Relaxed structures: PbSi7C8

Hydrostatic pressure was applied to PbSi7C8. The atoms and the lattice relaxed at each pressure.

PbSi7C8 (P3m1), relaxed in PBEsol:
{"group": "P3m1", "cell": {"a": 3.149, "c": 20.826}, "sites": [["C", "1a", 0, 0, 0.0029], ["C", "1a", 0, 0, 0.2438], ["C", "1a", 0, 0, 0.4827], ["C", "1a", 0, 0, 0.762], ["C", "1b", "1/3", "2/3", 0.123], ["C", "1b", "1/3", "2/3", 0.6444], ["C", "1c", "2/3", "1/3", 0.3638], ["C", "1c", "2/3", "1/3", 0.8821], ["Pb", "1a", 0, 0, 0.5924], ["Si", "1a", 0, 0, 0.0935], ["Si", "1a", 0, 0, 0.3344], ["Si", "1a", 0, 0, 0.8526], ["Si", "1b", "1/3", "2/3", 0.2139], ["Si", "1b", "1/3", "2/3", 0.7325], ["Si", "1c", "2/3", "1/3", 0.455], ["Si", "1c", "2/3", "1/3", 0.973]]}

PbSi7C8 (P3m1), at 5 GPa, relaxed in PBEsol:
{"group": "P3m1", "cell": {"a": 3.123, "c": 20.667}, "sites": [["C", "1a", 0, 0, 0.0029], ["C", "1a", 0, 0, 0.2438], ["C", "1a", 0, 0, 0.4828], ["C", "1a", 0, 0, 0.7621], ["C", "1b", "1/3", "2/3", 0.123], ["C", "1b", "1/3", "2/3", 0.6445], ["C", "1c", "2/3", "1/3", 0.3638], ["C", "1c", "2/3", "1/3", 0.8821], ["Pb", "1a", 0, 0, 0.5921], ["Si", "1a", 0, 0, 0.0935], ["Si", "1a", 0, 0, 0.3344], ["Si", "1a", 0, 0, 0.8527], ["Si", "1b", "1/3", "2/3", 0.2139], ["Si", "1b", "1/3", "2/3", 0.7326], ["Si", "1c", "2/3", "1/3", 0.4549], ["Si", "1c", "2/3", "1/3", 0.9731]]}

PbSi7C8 (P3m1), at 5 GPa, relaxed in r2SCAN:
{"group": "P3m1", "cell": {"a": 3.125, "c": 20.694}, "sites": [["C", "1a", 0, 0, 0.003], ["C", "1a", 0, 0, 0.2437], ["C", "1a", 0, 0, 0.4825], ["C", "1a", 0, 0, 0.7622], ["C", "1b", "1/3", "2/3", 0.123], ["C", "1b", "1/3", "2/3", 0.6448], ["C", "1c", "2/3", "1/3", 0.3637], ["C", "1c", "2/3", "1/3", 0.8822], ["Pb", "1a", 0, 0, 0.5924], ["Si", "1a", 0, 0, 0.0934], ["Si", "1a", 0, 0, 0.3342], ["Si", "1a", 0, 0, 0.8527], ["Si", "1b", "1/3", "2/3", 0.2138], ["Si", "1b", "1/3", "2/3", 0.7327], ["Si", "1c", "2/3", "1/3", 0.4547], ["Si", "1c", "2/3", "1/3", 0.973]]}

PbSi7C8 (P3m1), at 10 GPa, relaxed in PBEsol:
{"group": "P3m1", "cell": {"a": 3.1, "c": 20.523}, "sites": [["C", "1a", 0, 0, 0.0029], ["C", "1a", 0, 0, 0.2437], ["C", "1a", 0, 0, 0.4827], ["C", "1a", 0, 0, 0.7621], ["C", "1b", "1/3", "2/3", 0.123], ["C", "1b", "1/3", "2/3", 0.6446], ["C", "1c", "2/3", "1/3", 0.3637], ["C", "1c", "2/3", "1/3", 0.8822], ["Pb", "1a", 0, 0, 0.5917], ["Si", "1a", 0, 0, 0.0936], ["Si", "1a", 0, 0, 0.3344], ["Si", "1a", 0, 0, 0.8527], ["Si", "1b", "1/3", "2/3", 0.2139], ["Si", "1b", "1/3", "2/3", 0.7327], ["Si", "1c", "2/3", "1/3", 0.4549], ["Si", "1c", "2/3", "1/3", 0.9731]]}

PbSi7C8 (P3m1), at 10 GPa, relaxed in r2SCAN:
{"group": "P3m1", "cell": {"a": 3.103, "c": 20.551}, "sites": [["C", "1a", 0, 0, 0.003], ["C", "1a", 0, 0, 0.2437], ["C", "1a", 0, 0, 0.4825], ["C", "1a", 0, 0, 0.7623], ["C", "1b", "1/3", "2/3", 0.123], ["C", "1b", "1/3", "2/3", 0.6448], ["C", "1c", "2/3", "1/3", 0.3637], ["C", "1c", "2/3", "1/3", 0.8823], ["Pb", "1a", 0, 0, 0.5921], ["Si", "1a", 0, 0, 0.0935], ["Si", "1a", 0, 0, 0.3342], ["Si", "1a", 0, 0, 0.8527], ["Si", "1b", "1/3", "2/3", 0.2138], ["Si", "1b", "1/3", "2/3", 0.7328], ["Si", "1c", "2/3", "1/3", 0.4547], ["Si", "1c", "2/3", "1/3", 0.9731]]}

PbSi7C8 (P3m1), at 20 GPa, relaxed in PBEsol:
{"group": "P3m1", "cell": {"a": 3.059, "c": 20.274}, "sites": [["C", "1a", 0, 0, 0.003], ["C", "1a", 0, 0, 0.2436], ["C", "1a", 0, 0, 0.4827], ["C", "1a", 0, 0, 0.7623], ["C", "1b", "1/3", "2/3", 0.123], ["C", "1b", "1/3", "2/3", 0.6448], ["C", "1c", "2/3", "1/3", 0.3636], ["C", "1c", "2/3", "1/3", 0.8823], ["Pb", "1a", 0, 0, 0.591], ["Si", "1a", 0, 0, 0.0937], ["Si", "1a", 0, 0, 0.3342], ["Si", "1a", 0, 0, 0.853], ["Si", "1b", "1/3", "2/3", 0.2139], ["Si", "1b", "1/3", "2/3", 0.7331], ["Si", "1c", "2/3", "1/3", 0.4546], ["Si", "1c", "2/3", "1/3", 0.9733]]}

PbSi7C8 (P3m1), at 20 GPa, relaxed in r2SCAN:
{"group": "P3m1", "cell": {"a": 3.063, "c": 20.299}, "sites": [["C", "1a", 0, 0, 0.003], ["C", "1a", 0, 0, 0.2437], ["C", "1a", 0, 0, 0.4825], ["C", "1a", 0, 0, 0.7624], ["C", "1b", "1/3", "2/3", 0.123], ["C", "1b", "1/3", "2/3", 0.6449], ["C", "1c", "2/3", "1/3", 0.3636], ["C", "1c", "2/3", "1/3", 0.8823], ["Pb", "1a", 0, 0, 0.5915], ["Si", "1a", 0, 0, 0.0936], ["Si", "1a", 0, 0, 0.3342], ["Si", "1a", 0, 0, 0.8529], ["Si", "1b", "1/3", "2/3", 0.2138], ["Si", "1b", "1/3", "2/3", 0.7329], ["Si", "1c", "2/3", "1/3", 0.4546], ["Si", "1c", "2/3", "1/3", 0.9732]]}
